Relaxed structures: ScCo2BSi

In ScCo2BSi, every Sc atom was replaced by Y or Zr. Each began in the structure of ScCo2BSi, and the atoms and the lattice relaxed within its symmetry.

ScCo2BSi (I4mm), relaxed in LDA (GPAW):
{"group": "I4mm", "cell": {"a": 3.568, "c": 8.781}, "sites": [["B", "2a", 0, 0, 0.3794], ["Co", "4b", 0, 0.5, 0.2696], ["Sc", "2a", 0, 0, 0.999], ["Si", "2a", 0, 0, 0.6221]]}

ScCo2BSi (I4mm), relaxed in r2SCAN+rVV10 (our DFT code):
{"group": "I4mm", "cell": {"a": 3.609, "c": 8.85}, "sites": [["B", "2a", 0, 0, 0.3789], ["Co", "4b", 0, 0.5, 0.2687], ["Sc", "2a", 0, 0, 0.9995], ["Si", "2a", 0, 0, 0.6239]]}

ScCo2BSi (I4mm), relaxed in TM (VASP):
{"group": "I4mm", "cell": {"a": 3.604, "c": 8.851}, "sites": [["B", "2a", 0, 0, 0.3799], ["Co", "4b", 0, 0.5, 0.2689], ["Sc", "2a", 0, 0, 0.0003], ["Si", "2a", 0, 0, 0.6218]]}

ScCo2BSi (I4mm), relaxed in HSE06 (our DFT code):
{"group": "I4mm", "cell": {"a": 3.627, "c": 8.727}, "sites": [["B", "2a", 0, 0, 0.3745], ["Co", "4b", 0, 0.5, 0.2689], ["Sc", "2a", 0, 0, 0.001], ["Si", "2a", 0, 0, 0.6264]]}

YCo2BSi (I4mm), relaxed in PBEsol (our DFT code):
{"group": "I4mm", "cell": {"a": 3.685, "c": 9.242}, "sites": [["B", "2a", 0, 0, 0.3716], ["Co", "4b", 0, 0.5, 0.2682], ["Si", "2a", 0, 0, 0.6319], ["Y", "2a", 0, 0, 0.9998]]}

YCo2BSi (I4mm), relaxed in LDA (GPAW):
{"group": "I4mm", "cell": {"a": 3.659, "c": 9.149}, "sites": [["B", "2a", 0, 0, 0.3722], ["Co", "4b", 0, 0.5, 0.2685], ["Si", "2a", 0, 0, 0.6312], ["Y", "2a", 0, 0, 0.9994]]}

YCo2BSi (I4mm), relaxed in r2SCAN+rVV10 (our DFT code):
{"group": "I4mm", "cell": {"a": 3.699, "c": 9.315}, "sites": [["B", "2a", 0, 0, 0.3692], ["Co", "4b", 0, 0.5, 0.2678], ["Si", "2a", 0, 0, 0.6351], ["Y", "2a", 0, 0, 0.9997]]}

YCo2BSi (I4mm), relaxed in TM (VASP):
{"group": "I4mm", "cell": {"a": 3.699, "c": 9.192}, "sites": [["B", "2a", 0, 0, 0.3736], ["Co", "4b", 0, 0.5, 0.2677], ["Si", "2a", 0, 0, 0.6303], ["Y", "2a", 0, 0, 0.0004]]}

YCo2BSi (I4mm), relaxed in HSE06 (our DFT code):
{"group": "I4mm", "cell": {"a": 3.713, "c": 9.226}, "sites": [["B", "2a", 0, 0, 0.3645], ["Co", "4b", 0, 0.5, 0.2681], ["Si", "2a", 0, 0, 0.6383], ["Y", "2a", 0, 0, 0.0006]]}

ZrCo2BSi (I4mm), relaxed in LDA (GPAW):
{"group": "I4mm", "cell": {"a": 3.56, "c": 8.918}, "sites": [["B", "2a", 0, 0, 0.3823], ["Co", "4b", 0, 0.5, 0.2685], ["Si", "2a", 0, 0, 0.6215], ["Zr", "2a", 0, 0, 0.999]]}

ZrCo2BSi (I4mm), relaxed in r2SCAN+rVV10 (our DFT code):
{"group": "I4mm", "cell": {"a": 3.596, "c": 8.991}, "sites": [["B", "2a", 0, 0, 0.3819], ["Co", "4b", 0, 0.5, 0.2677], ["Si", "2a", 0, 0, 0.6231], ["Zr", "2a", 0, 0, 0.9993]]}

ZrCo2BSi (I4mm), relaxed in TM (VASP):
{"group": "I4mm", "cell": {"a": 3.591, "c": 8.992}, "sites": [["B", "2a", 0, 0, 0.3831], ["Co", "4b", 0, 0.5, 0.2678], ["Si", "2a", 0, 0, 0.6214], ["Zr", "2a", 0, 0, 0.9996]]}

YCo2BSi (I4mm), held on the lattice of ScCo2BSi, relaxed in r2SCAN (our DFT code):
{"group": "I4mm", "cell": {"a": 3.617, "c": 8.869}, "sites": [["B", "2a", 0, 0, 0.376], ["Co", "4b", 0, 0.5, 0.2674], ["Si", "2a", 0, 0, 0.6285], ["Y", "2a", 0, 0, 0.0004]]}

YCo2BSi (I4mm), held on the lattice of ScCo2BSi, relaxed in PBEsol (our DFT code):
{"group": "I4mm", "cell": {"a": 3.596, "c": 8.854}, "sites": [["B", "2a", 0, 0, 0.377], ["Co", "4b", 0, 0.5, 0.2679], ["Si", "2a", 0, 0, 0.6266], ["Y", "2a", 0, 0, 0.0004]]}

YCo2BSi (I4mm), held on the lattice of ScCo2BSi, relaxed in LDA (GPAW):
{"group": "I4mm", "cell": {"a": 3.568, "c": 8.781}, "sites": [["B", "2a", 0, 0, 0.3773], ["Co", "4b", 0, 0.5, 0.2682], ["Si", "2a", 0, 0, 0.626], ["Y", "2a", 0, 0, 0]]}

YCo2BSi (I4mm), held on the lattice of ScCo2BSi, relaxed in r2SCAN+rVV10 (our DFT code):
{"group": "I4mm", "cell": {"a": 3.609, "c": 8.85}, "sites": [["B", "2a", 0, 0, 0.3763], ["Co", "4b", 0, 0.5, 0.2674], ["Si", "2a", 0, 0, 0.6282], ["Y", "2a", 0, 0, 0.0004]]}

YCo2BSi (I4mm), held on the lattice of ScCo2BSi, relaxed in TM (VASP):
{"group": "I4mm", "cell": {"a": 3.604, "c": 8.851}, "sites": [["B", "2a", 0, 0, 0.3779], ["Co", "4b", 0, 0.5, 0.2676], ["Si", "2a", 0, 0, 0.6258], ["Y", "2a", 0, 0, 0.0007]]}

YCo2BSi (I4mm), held on the lattice of ScCo2BSi, relaxed in HSE06 (our DFT code):
{"group": "I4mm", "cell": {"a": 3.627, "c": 8.727}, "sites": [["B", "2a", 0, 0, 0.3727], ["Co", "4b", 0, 0.5, 0.2677], ["Si", "2a", 0, 0, 0.6302], ["Y", "2a", 0, 0, 0.0015]]}
